Relaxed structures: Co2Pt6Ni4Al11Cd

A second Cd atom was put on Al sites at different distances from the first, in Cd-doped CoPt3Ni2Al6. All runs used one cell of 24 atoms, in which the atoms and the lattice relaxed.

Co2Pt6Ni4Al11Cd (Cm), spin-polarized, not the ground state, relaxed in r2SCAN:
{"group": "Cm", "cell": {"a": 7.343, "b": 12.708, "c": 7.346, "beta": 109.62}, "sites": [["Al", "2a", 0.1214, 0, 0.3781], ["Al", "2a", 0.1306, 0.5, 0.8703], ["Al", "2a", 0.3735, 0, 0.1256], ["Al", "4b", 0.1225, 0.164, 0.8753], ["Al", "4b", 0.1278, 0.3349, 0.3746], ["Al", "4b", 0.3731, 0.1668, 0.6246], ["Al", "4b", 0.3748, 0.3325, 0.1274], ["Cd", "2a", 0.3795, 0.5, 0.6214], ["Co", "2a", 0.0038, 0, 0.0101], ["Co", "2a", 0.4907, 0, 0.4957], ["Ni", "4b", 0.0041, 0.1789, 0.4926], ["Ni", "4b", 0.4985, 0.1712, 0.0029], ["Pt", "2a", 0.2401, 0.5, 0.2293], ["Pt", "2a", 0.2718, 0, 0.7592], ["Pt", "4b", 0.2442, 0.3256, 0.7572], ["Pt", "4b", 0.2492, 0.166, 0.2504]]}

Co2Pt6Ni4Al11Cd (Cm), spin-polarized, not the ground state, relaxed in PBEsol:
{"group": "Cm", "cell": {"a": 7.253, "b": 12.76, "c": 7.258, "beta": 108.22}, "sites": [["Al", "2a", 0.127, 0.5, 0.8711], ["Al", "2a", 0.3657, 0, 0.1318], ["Al", "2a", 0.3772, 0.5, 0.6215], ["Al", "4b", 0.1251, 0.1667, 0.8743], ["Al", "4b", 0.1264, 0.3354, 0.3763], ["Al", "4b", 0.3735, 0.1634, 0.6245], ["Al", "4b", 0.3783, 0.3373, 0.1245], ["Cd", "2a", 0.1204, 0, 0.3774], ["Co", "2a", 0.0121, 0.5, 0.5062], ["Co", "2a", 0.4922, 0.5, 0.9863], ["Ni", "4b", 0.0004, 0.3297, 0.997], ["Ni", "4b", 0.4993, 0.3208, 0.5084], ["Pt", "2a", 0.2267, 0.5, 0.2369], ["Pt", "2a", 0.26, 0, 0.7701], ["Pt", "4b", 0.2517, 0.3329, 0.7497], ["Pt", "4b", 0.2548, 0.1759, 0.2447]]}

CoPt3Ni2Al5Cd (C2/m), close pair, spin-polarized, not the ground state, relaxed in r2SCAN:
{"group": "C2/m", "cell": {"a": 7.358, "b": 12.839, "c": 7.359, "beta": 108.87}, "sites": [["Al", "4i", 0.1341, 0.5, 0.8679], ["Al", "8j", 0.123, 0.1648, 0.8729], ["Al", "8j", 0.1289, 0.3354, 0.3748], ["Cd", "4i", 0.1161, 0, 0.3826], ["Co", "2a", 0, 0, 0], ["Co", "2d", 0, 0.5, 0.5], ["Ni", "4g", 0, 0.328, 0], ["Ni", "4h", 0, 0.1869, 0.5], ["Pt", "4i", 0.2189, 0.5, 0.2211], ["Pt", "8j", 0.2468, 0.3265, 0.7565]]}

CoPt3Ni2Al5Cd (C2/m), close pair, spin-polarized, not the ground state, relaxed in PBEsol:
{"group": "C2/m", "cell": {"a": 7.254, "b": 12.91, "c": 7.255, "beta": 107.24}, "sites": [["Al", "4i", 0.1365, 0.5, 0.3636], ["Al", "8j", 0.1228, 0.1635, 0.3738], ["Al", "8j", 0.1274, 0.3383, 0.8759], ["Cd", "4i", 0.1171, 0, 0.8826], ["Co", "2b", 0, 0.5, 0], ["Co", "2c", 0, 0, 0.5], ["Ni", "4g", 0, 0.1875, 0], ["Ni", "4h", 0, 0.3282, 0.5], ["Pt", "4i", 0.219, 0.5, 0.719], ["Pt", "8j", 0.2492, 0.3246, 0.2547]]}

CoPt3Ni2Al5Cd (P1), far pair, spin-polarized, not the ground state, relaxed in r2SCAN:
24
Lattice="4.2496 6.041 0.0146 4.2807 -6.0641 -0.0009 -2.135 -3.029 -6.3854" pbc="T T T"
Al 4.263 -1.514 -6.36
Al -0.011 -1.542 -6.338
Al 2.132 -4.549 -4.264
Pt 4.362 -3.114 -4.254
Al 2.13 1.466 -4.296
Ni 4.187 -6.002 -4.197
Pt -0.116 -3.014 -4.154
Cd 2.151 -1.499 -4.245
Al 6.383 -1.516 -4.237
Ni 4.386 -0.032 -4.076
Ni 2.162 -3.205 -2.171
Ni 6.367 -3 -2.165
Al 4.256 -4.543 -2.118
Al 4.248 -1.551 -2.12
Al 0.014 -1.466 -2.143
Pt 6.401 -0.033 -2.101
Pt 2.119 0.174 -2.114
Al 4.285 1.486 -2.133
Pt 4.119 3.009 -0.151
Co 4.328 -0.019 -0.054
Pt 4.384 -3.096 0
Cd 2.136 -1.569 0.001
Al 6.398 -1.526 0.002
Co 8.476 0.013 0.006

CoPt3Ni2Al5Cd (P1), far pair, spin-polarized, not the ground state, relaxed in PBEsol:
24
Lattice="4.2597 5.9178 0.0166 4.3006 -5.9472 0.0071 -2.1475 -2.9641 -6.4018" pbc="T T T"
Cd -0.006 -4.504 -6.383
Al 4.256 -1.491 -6.368
Al -0.015 -1.541 -6.337
Al 2.133 -4.429 -4.302
Cd 2.148 -1.471 -4.271
Al 6.411 -1.505 -4.254
Al 2.126 1.434 -4.309
Ni 4.179 -5.892 -4.216
Pt 4.377 -3.037 -4.242
Pt -0.119 -2.968 -4.143
Ni 4.42 -0.043 -4.085
Ni 2.207 -3.131 -2.168
Al 4.285 -4.47 -2.114
Ni 6.387 -2.945 -2.149
Al 4.25 -1.506 -2.101
Al 0.029 -1.428 -2.14
Pt 6.429 -0.031 -2.119
Pt 2.129 0.153 -2.106
Al 4.305 1.45 -2.109
Co 4.373 -0.024 -0.076
Pt 4.102 2.973 -0.136
Pt 4.398 -3.045 0
Al 6.404 -1.472 0.01
Co 8.476 0.005 0.001
